Relaxed structures: HfTiNbN3

In HfTiNbN3, every Ti atom was replaced by V or Ta. Each began in the structure of HfTiNbN3, and the atoms and the lattice relaxed within its symmetry.

HfTiNbN3 (I4mm), relaxed in r2SCAN (VASP):
{"group": "I4mm", "cell": {"a": 3.106, "c": 13.36}, "sites": [["Hf", "2a", 0, 0, 0.9972], ["N", "2a", 0, 0, 0.1635], ["N", "2a", 0, 0, 0.4993], ["N", "2a", 0, 0, 0.8382], ["Nb", "2a", 0, 0, 0.6784], ["Ti", "2a", 0, 0, 0.3234]]}

HfTaNbN3 (I4mm), unstable to distortion according to a learned potential, relaxed in r2SCAN (VASP):
{"group": "I4mm", "cell": {"a": 3.133, "c": 13.541}, "sites": [["Hf", "2a", 0, 0, 0.0027], ["N", "2a", 0, 0, 0.1602], ["N", "2a", 0, 0, 0.498], ["N", "2a", 0, 0, 0.8423], ["Nb", "2a", 0, 0, 0.6771], ["Ta", "2a", 0, 0, 0.3197]]}

HfVNbN3 (I4mm), held on the lattice of HfTiNbN3, relaxed in r2SCAN (VASP):
{"group": "I4mm", "cell": {"a": 3.106, "c": 13.36}, "sites": [["Hf", "2a", 0, 0, 0.9939], ["N", "2a", 0, 0, 0.1633], ["N", "2a", 0, 0, 0.4996], ["N", "2a", 0, 0, 0.8373], ["Nb", "2a", 0, 0, 0.6828], ["V", "2a", 0, 0, 0.3231]]}

HfVNbN3 (I4mm), held on the lattice of HfTiNbN3, relaxed in PBEsol (VASP):
{"group": "I4mm", "cell": {"a": 3.093, "c": 13.169}, "sites": [["Hf", "2a", 0, 0, 0.9948], ["N", "2a", 0, 0, 0.1656], ["N", "2a", 0, 0, 0.4993], ["N", "2a", 0, 0, 0.8362], ["Nb", "2a", 0, 0, 0.6803], ["V", "2a", 0, 0, 0.3238]]}
